Trigonal Pb2Sn2CdTe5 from first principles

This crystal was derived from Pb2Sn2HgS5 (Cm; itself made from PbS by substitution) by replacing S by Te, then replacing Hg by Cd.

How was it computed?
Structure relaxed by r2SCAN in our DFT code. Relaxed separately: the hybrid HSE06 (VASP) and PBEsol (our DFT code).

Computing times, on virtual CPUs of a shared AMD EPYC server
Method | k-points | One run
r2SCAN (our DFT code) | 6×6×1 | 37 s on 1 CPU
r2SCAN (VASP) | 6×6×1 | not given
PBEsol (our DFT code) | 6×6×1 | 25 s on 1 CPU
r2SCAN+SOC (our DFT code) | 6×6×1 | 62 s on 2 CPUs
HLE17 (VASP) | 6×6×1 | not given
r2SCANh (VASP) | 4×4×1 | not given
HSE06 (VASP) | 4×4×1 | not given
HSE06 (our DFT code) | 4×4×1 | 62 s on 2 CPUs
One run is the wall time to compute the 10-atom cell from scratch, at fixed geometry with those k-points, plus any analysis of its bands, orbitals and charges, which differs between methods. Semilocal runs correct the energies, forces and stresses of HSE06 (VASP) and HSE06 (our DFT code) for a coarse k-mesh, and a single run's time leaves them out.

An atom moved by 1.2 Å as the cell relaxed, so its bonds may not be those that it was built with. Spin-orbit coupling is left out of the properties listed below, though the crystal holds Pb and Te. The HSE06 k-mesh is coarse, which can put its gap about 0.05 eV off.

What does the calculation predict?
Property | Method and value
Band gap (eV) | r2SCAN gives 0.97, HSE06 gives 1.11, PBEsol gives 0.59
Formation energy (eV/atom) | r2SCAN gives −0.406, HSE06 gives −0.393, PBEsol gives −0.318
Volume per atom (Å³) | r2SCAN gives 34.68, HSE06 gives 34.42, PBEsol gives 33.05
Bulk modulus (GPa) | PBEsol gives 39

In r2SCAN the gap is indirect; the valence edge is mainly Te p and Sn s. Local-orbital BLYP in the program SIESTA disagrees on the volume per atom, giving 38.43 Å³. mBJ in the program VASP has no result, as it failed a test of convergence.

What is known of its stability?
At 0 K, r2SCAN finds no imaginary vibration at the zone centre, though PBEsol finds a vibration that is very soft or unstable.

Where are the atoms?
The crystal is trigonal (P3m1). Its primitive cell in fractional coordinates:
a, b, c = 4.555, 4.555, 19.301 Å; α, β, γ = 90°, 90°, 60°
Te 0.3189 0.3189 0.8885
Te 0.9856 0.9856 0.6805
Te 0.3189 0.3189 0.4762
Te 0.9856 0.9856 0.2856
Te 0.6523 0.6523 0.0932
Sn 0.6523 0.6523 0.3971
Sn 0.3189 0.3189 0.2038
Cd 0.3189 0.3189 0.6223
Pb 0.9856 0.9856 0.0063
Pb 0.6523 0.6523 0.8021